Computed properties of La3AuS6 (P-1)

The starting structure is a calculated one from the Open Quantum Materials Database.

Method
We optimised the atoms and lattice with plane-wave r2SCAN in our DFT code, keeping the symmetry. For comparison we relaxed it with the hybrid HSE06 (our DFT code) and PBEsol (our DFT code).

Computing times, on virtual CPUs of a shared AMD EPYC server
Method | k-points | One run
r2SCAN (our DFT code) | 6×4×3 | 92 s on 1 CPU
PBEsol (our DFT code) | 6×4×3 | 60 s on 1 CPU
r2SCAN+D3(BJ)-ATM (our DFT code) | 6×4×3 | 66 s on 2 CPUs
DSH (VASP) | 3×2×2 | not given
HSE06 (our DFT code) | 4×3×2 | 74 s on 1 CPU
One run is the wall time to compute the 10-atom cell from scratch, at fixed geometry with those k-points, plus any analysis of its bands, orbitals and charges, which differs between methods. One run of DSH (VASP) leaves out the run for its permittivity. Semilocal runs correct the energies, forces and stresses of HSE06 (our DFT code) for a coarse k-mesh, and a single run's time leaves them out.

The formation energy's elemental references include the S8 molecule. The HSE06 k-mesh is coarse, which can put its gap about 0.05 eV off.

Properties
Property | Method and value
Band gap (eV) | r2SCAN gives 1.14, HSE06 gives 1.69, PBEsol gives 0.97
Formation energy (eV/atom) | r2SCAN gives −1.882, HSE06 gives −1.791, PBEsol gives −1.647
Volume per atom (Å³) | r2SCAN gives 26.04, HSE06 gives 25.94, PBEsol gives 24.80
Bulk modulus (GPa) | HSE06 gives 58, PBEsol gives 57
Harmonic-mean electron mass (m_e) | r2SCAN gives 1.266, HSE06 gives 1.037, PBEsol gives 1.449

In r2SCAN the gap is indirect; the valence edge is mainly S p; the conduction edge is mainly S p and Au d. WC in the program GPAW has no result, as it didn't converge within the allowed steps. Local-orbital PBEsol in the program SIESTA has no result, as it relaxes the crystal to another structure.

Stability
At 0 K, r2SCAN finds no imaginary vibration at the zone centre.

Structure
The crystal is triclinic (P-1). Its primitive cell in fractional coordinates:
a, b, c = 4.575, 6.871, 8.54 Å; α, β, γ = 91.83°, 102.86°, 94.8°
S 0.1424 0.2938 0.3815
S 0.8576 0.7062 0.6185
S 0.1642 0.8117 0.3052
S 0.8358 0.1883 0.6948
S 0.4648 0.7421 0.9836
S 0.5352 0.2579 0.0164
La 0 0 0
La 0.3699 0.4608 0.7243
La 0.6301 0.5392 0.2757
Au 0 0 0.5